Monoclinic Cd2HfZrN4 from first principles

This crystal was modelled from Mg2HfZrN4 (P2/m) by replacing Mg by Cd.

How was it computed?
Our DFT code relaxed the cell in PBEsol, with our DFT code's soft PAW datasets, plane waves to 420 eV, Gaussian smearing of 0.02 eV. A copy was also relaxed with the hybrid HSE06 (our DFT code), the hybrid HISS+SOC (our DFT code) and the machine-learned potential PET-MAD-S 1.6.

Computing times, on virtual CPUs of a shared AMD EPYC server
Method | k-points | One run
PBEsol (our DFT code) | 5×8×5 | 36 s on 1 CPU
r2SCAN (our DFT code) | 5×8×5 | 25 s on 1 CPU
TASK (GPAW) | 5×8×5 | not given
HSE06 (our DFT code) | 3×5×3 | 53 s on 1 CPU
HISS+SOC (our DFT code) | 3×5×3 | 3.5 min on 2 CPUs
PET-MAD-S 1.6 | n/a | under 1 s on 1 CPU
One run is the wall time to compute the 8-atom cell from scratch, at fixed geometry with those k-points, plus any analysis of its bands, orbitals and charges, which differs between methods. Semilocal runs correct the energies, forces and stresses of HSE06 (our DFT code) and HISS+SOC (our DFT code) for a coarse k-mesh, and a single run's time leaves them out.

A static permittivity above about 25 can be sensitive to the pseudopotential for Hf. Programs then differ by 10 to 40%, and two that agree can share an error. HISS is a doubly range-separated hybrid on PBE, with exact exchange only at middle range. The HSE06 k-mesh is coarse, which can put its gap about 0.05 eV off.

Where are the atoms?
The crystal is monoclinic, P2/m (No. 10), with a = 5.681 Å, b = 3.290 Å, c = 5.699 Å, β = 109.5°. Its sites are N 2m (0.712, 0, 0.236), 2n (0.288, 1/2, 0.261); Cd 1a (0, 0, 0), 1f (0, 1/2, 1/2); Zr 1g (1/2, 0, 1/2); Hf 1e (1/2, 1/2, 0). Hf has 6 N at 2.20 to 2.21 Å; Zr has 6 N at 2.22 Å; Cd has 6 N at 2.44 to 2.46 Å.

What does the calculation predict?
Property | PBEsol | HSE06 | HISS+SOC | PET-MAD-S 1.6
Band gap (eV) | 1.73 | 2.78 | 3.30 | n/a
Formation energy (eV/atom) | −0.817 | −0.793 | n/a | −0.987
Volume per atom (Å³) | 12.55 | 12.70 | 12.56 | 12.62
Mean static permittivity | 68.9 | n/a | n/a | n/a
Bulk modulus (GPa) | 190 | 193 | 206 | 186
Long-wavelength refractive index | 3.15 | n/a | n/a | n/a

In PBEsol the gap is indirect; the valence edge is mainly N p.

What is known of its stability?
At 0 K, PBEsol finds no imaginary vibration at the zone centre.